Relaxed structures: TiSi

Biaxial strain was applied to TiSi in the (001) plane. Positive strain is tensile. The atoms and the rest of the lattice relaxed, so that the only stress is the imposed one.

TiSi (Pnma), +0.75% biaxial strain in the (001) plane, relaxed in r2SCAN (VASP):
{"group": "Pnma", "cell": {"a": 6.558, "b": 3.661, "c": 4.972}, "sites": [["Si", "4c", 0.0433, 0.25, 0.6451], ["Ti", "4c", 0.1774, 0.25, 0.1294]]}

TiSi (Pnma), +0.75% biaxial strain in the (001) plane, relaxed in PBE (GPAW):
{"group": "Pnma", "cell": {"a": 6.587, "b": 3.678, "c": 4.991}, "sites": [["Si", "4c", 0.0436, 0.25, 0.6466], ["Ti", "4c", 0.1776, 0.25, 0.1298]]}

TiSi (Pnma), +1.5% biaxial strain in the (001) plane, relaxed in r2SCAN (VASP):
{"group": "Pnma", "cell": {"a": 6.607, "b": 3.689, "c": 4.954}, "sites": [["Si", "4c", 0.0427, 0.25, 0.6457], ["Ti", "4c", 0.1789, 0.25, 0.1303]]}

TiSi (Pnma), +1.5% biaxial strain in the (001) plane, relaxed in PBE (GPAW):
{"group": "Pnma", "cell": {"a": 6.636, "b": 3.706, "c": 4.972}, "sites": [["Si", "4c", 0.043, 0.25, 0.6472], ["Ti", "4c", 0.1791, 0.25, 0.1307]]}

TiSi (Pnma), +2.25% biaxial strain in the (001) plane, relaxed in r2SCAN (VASP):
{"group": "Pnma", "cell": {"a": 6.656, "b": 3.716, "c": 4.936}, "sites": [["Si", "4c", 0.0421, 0.25, 0.6462], ["Ti", "4c", 0.1803, 0.25, 0.1311]]}

TiSi (Pnma), +2.25% biaxial strain in the (001) plane, relaxed in PBE (GPAW):
{"group": "Pnma", "cell": {"a": 6.685, "b": 3.733, "c": 4.954}, "sites": [["Si", "4c", 0.0424, 0.25, 0.6478], ["Ti", "4c", 0.1806, 0.25, 0.1315]]}

TiSi (Pnma), +2.25% biaxial strain in the (001) plane, other dimensions held, relaxed in r2SCAN (VASP):
{"group": "Pnma", "cell": {"a": 6.656, "b": 3.716, "c": 4.991}, "sites": [["Si", "4c", 0.0428, 0.25, 0.6454], ["Ti", "4c", 0.1788, 0.25, 0.1302]]}

TiSi (Pnma), +2.25% biaxial strain in the (001) plane, other dimensions held, relaxed in PBE (GPAW):
{"group": "Pnma", "cell": {"a": 6.685, "b": 3.733, "c": 5.01}, "sites": [["Si", "4c", 0.0431, 0.25, 0.647], ["Ti", "4c", 0.179, 0.25, 0.1306]]}
